Relaxed structures: CoSi

In CoSi, the spins of the Co atoms were started parallel, alternating in sign from one plane of Co to the next, or absent. The atoms, the lattice and the sizes of the moments relaxed in each state.

CoSi (Pm-3m), spins ferromagnetic, relaxed in PBEsol (GPAW):
{"group": "Pm-3m", "cell": {"a": 2.762}, "sites": [["Co", "1a", 0, 0, 0], ["Si", "1b", 0.5, 0.5, 0.5]]}

CoSi (Pm-3m), spins ferromagnetic, relaxed in rVV10 (our DFT code):
{"group": "Pm-3m", "cell": {"a": 2.794}, "sites": [["Co", "1a", 0, 0, 0], ["Si", "1b", 0.5, 0.5, 0.5]]}

CoSi (started in Pm-3m), spins alternating (001) planes, relaxed in PBEsol (GPAW):
{"group": "P4/mmm", "cell": {"a": 2.595, "c": 3.116}, "sites": [["Co", "1a", 0, 0, 0], ["Si", "1d", 0.5, 0.5, 0.5]]}

CoSi (started in Pm-3m), spins alternating (001) planes, relaxed in rVV10 (our DFT code):
{"group": "P4/mmm", "cell": {"a": 2.617, "c": 3.163}, "sites": [["Co", "1a", 0, 0, 0], ["Si", "1d", 0.5, 0.5, 0.5]]}

CoSi (started in Pm-3m), spins alternating (110) planes, relaxed in PBEsol (GPAW):
{"group": "P4/mmm", "cell": {"a": 2.811, "c": 2.653}, "sites": [["Co", "1a", 0, 0, 0], ["Si", "1d", 0.5, 0.5, 0.5]]}

CoSi (started in Pm-3m), spins alternating (110) planes, relaxed in rVV10 (our DFT code):
{"group": "P4/mmm", "cell": {"a": 2.848, "c": 2.672}, "sites": [["Co", "1a", 0, 0, 0], ["Si", "1d", 0.5, 0.5, 0.5]]}

CoSi (Pm-3m), spins alternating (111) planes, relaxed in PBEsol (GPAW):
{"group": "Pm-3m", "cell": {"a": 2.758}, "sites": [["Co", "1a", 0, 0, 0], ["Si", "1b", 0.5, 0.5, 0.5]]}

CoSi (Pm-3m), spins alternating (111) planes, relaxed in rVV10 (our DFT code):
{"group": "Pm-3m", "cell": {"a": 2.788}, "sites": [["Co", "1a", 0, 0, 0], ["Si", "1b", 0.5, 0.5, 0.5]]}

CoSi (Pm-3m), no spin, relaxed in PBEsol (GPAW):
{"group": "Pm-3m", "cell": {"a": 2.758}, "sites": [["Co", "1a", 0, 0, 0], ["Si", "1b", 0.5, 0.5, 0.5]]}

CoSi (Pm-3m), no spin, relaxed in rVV10 (our DFT code):
{"group": "Pm-3m", "cell": {"a": 2.787}, "sites": [["Co", "1a", 0, 0, 0], ["Si", "1b", 0.5, 0.5, 0.5]]}
